Computed properties of Ti2PtSiGe (I4/m)

This crystal was built from Ti2PtSi2 (P4/mbm) by replacing 50% of the Si by Ge in an ordered pattern, then rearranging the Si and Ge atoms into a pattern of space group I4/m.

We optimised the atoms and lattice with plane-wave r2SCAN in our DFT code, keeping the symmetry. We then ran the hybrid HSE06 (our DFT code) on the result. For comparison we relaxed it with PBEsol (our DFT code).

Computing times, on virtual CPUs of a shared AMD EPYC server
Method | k-points | One run
r2SCAN (our DFT code) | 5×5×5 | 95 s on 1 CPU
r2SCAN (GPAW) | 5×5×5 | not given
PBEsol (our DFT code) | 5×5×5 | 57 s on 1 CPU
r2SCAN+SOC (our DFT code) | 5×5×5 | 2.1 min on 4 CPUs
HSE06 (our DFT code) | 5×5×5 | 73 s on 12 CPUs
HISS+SOC (our DFT code) | 5×5×5 | 15 min on 16 CPUs
One run is the wall time to compute the 20-atom cell from scratch, at fixed geometry with those k-points, plus any analysis of its bands, orbitals and charges, which differs between methods.

HSE06 tends to make a metal's bands too wide and its moments too large, so a GGA is often nearer to measurement. The density of states is a broadened average over interpolated bands, and can be 20% or more from the value at the Fermi level itself. The k-mesh alone can make changes of about 3% in the density of states, so its trend here is hardly resolved.

Property | Method and value
Formation energy (eV/atom) | r2SCAN gives −0.812, PBEsol gives −0.839
Volume per atom (Å³) | r2SCAN gives 15.20, PBEsol gives 14.96
Bulk modulus (GPa) | PBEsol gives 173
Density of states within 0.4 eV of E_F (states/eV per atom) | r2SCAN gives 0.61, HSE06 gives 0.43, PBEsol gives 0.65
Shear modulus (GPa) | PBEsol gives 93
Debye temperature from elasticity (K) | PBEsol gives 440

It has no band gap in r2SCAN, and the states at the Fermi level are mainly Ti d. It has none in HSE06 or HISS+SOC either.

At 0 K, PBEsol finds no imaginary vibration at the zone centre. In r2SCAN another ordering, of space group Immm, lies 13 meV/atom lower.

data_Ti2PtSiGe
_symmetry_space_group_name_H-M 'I4/m'
_symmetry_Int_Tables_number 87
_cell_length_a 8.908
_cell_length_b 8.908
_cell_length_c 7.661
_cell_angle_alpha 90
_cell_angle_beta 90
_cell_angle_gamma 90
loop_
_atom_site_label
_atom_site_fract_x
_atom_site_fract_y
_atom_site_fract_z
Si1 0.3871 0.2497 0
Ge1 0.1207 0.2497 0
Ti1 0.2499 0.0816 0.2506
Pt1 0 0.5 0
Pt2 0 0 0.5
Pt3 0 0 0